Relaxed structures: VNi2Ge

Films of VNi2Ge with (010) faces were cut to different thicknesses. Each has the bulk's composition, and bare surfaces. Indices refer to the conventional cell of the ordered crystal (P21/m). The in-plane lattice was held at the bulk's, and all atoms relaxed.

The (010) surface of VNi2Ge (P21/m), 3.8 Å film, relaxed in r2SCAN:
8
Lattice="5.2167 0.0475 0 -1.353 4.8636 0 0 0 14.8944" pbc="T T F"
Ge 3.793 0.437 6.273
Ni 0.935 0.795 6.496
V 4.101 3.037 6.621
Ni 1.255 3.337 6.858
Ni 2.609 1.574 8.037
V -0.237 1.874 8.273
Ni 2.929 4.116 8.398
Ge 0.071 4.474 8.622

The (010) surface of VNi2Ge (P21/m), 3.8 Å film, relaxed in PBEsol:
8
Lattice="5.191 0.0004 0 -1.3899 4.8349 0 0 0 14.8944" pbc="T T F"
Ge 3.763 0.476 6.283
Ni 1.134 0.621 6.427
V 3.857 3.107 6.742
Ni 1.202 3.238 6.774
Ni 2.599 1.598 8.12
V -0.056 1.728 8.152
Ni 2.667 4.214 8.468
Ge 0.038 4.36 8.611

The (010) surface of VNi2Ge (P21/m), 5.7 Å film, relaxed in r2SCAN:
12
Lattice="5.2167 0.0475 0 -1.353 4.8636 0 0 0 16.7889" pbc="T T F"
Ge 3.79 0.549 6.288
Ni 1.221 0.717 6.437
V 3.902 3.047 6.677
Ni 1.259 3.262 6.749
V -0.027 1.752 8.394
Ni 2.573 1.784 8.394
Ni 2.731 4.298 8.394
Ge 0.061 4.377 8.394
Ni 1.259 3.262 10.04
V 3.902 3.047 10.112
Ni 1.221 0.717 10.352
Ge 3.79 0.549 10.501

The (010) surface of VNi2Ge (P21/m), 5.7 Å film, relaxed in PBEsol:
12
Lattice="5.191 0.0004 0 -1.3899 4.8349 0 0 0 16.7889" pbc="T T F"
Ge 3.782 0.515 6.283
Ni 1.227 0.682 6.425
V 3.839 3.008 6.691
Ni 1.217 3.206 6.734
V -0.038 1.725 8.394
Ni 2.532 1.761 8.394
Ge 0.04 4.341 8.394
Ni 2.648 4.252 8.394
V 3.839 3.008 10.098
Ni 1.217 3.206 10.055
Ni 1.227 0.682 10.364
Ge 3.782 0.515 10.506

The (010) surface of VNi2Ge (P21/m), 7.6 Å film, relaxed in r2SCAN:
16
Lattice="5.2167 0.0475 0 -1.353 4.8636 0 0 0 18.6833" pbc="T T F"
Ge 3.812 0.465 6.284
Ni 1.27 0.638 6.451
V 3.904 2.995 6.651
Ni 1.286 3.191 6.721
V 0.022 1.686 8.236
Ni 2.611 1.737 8.406
Ge 0.052 4.23 8.418
Ni 2.687 4.206 8.399
Ni 1.177 0.705 10.284
Ge 3.812 0.682 10.266
Ni 1.252 3.174 10.277
V 3.842 3.225 10.447
Ni 2.578 1.72 11.962
V -0.04 1.916 12.032
Ni 2.594 4.273 12.233
Ge 0.051 4.446 12.399

The (010) surface of VNi2Ge (P21/m), 7.6 Å film, relaxed in PBEsol:
16
Lattice="5.191 0.0004 0 -1.3899 4.8349 0 0 0 18.6833" pbc="T T F"
Ge 3.816 0.429 6.284
Ni 1.297 0.606 6.445
V 3.848 2.951 6.654
Ni 1.254 3.136 6.709
V 0.022 1.657 8.231
Ni 2.586 1.705 8.419
Ni 2.632 4.149 8.397
Ge 0.019 4.189 8.421
Ge 3.782 0.647 10.263
Ni 1.169 0.686 10.286
Ni 1.215 3.13 10.265
V 3.779 3.178 10.452
Ni 2.547 1.699 11.974
V -0.047 1.884 12.03
Ni 2.504 4.229 12.239
Ge -0.015 4.406 12.399
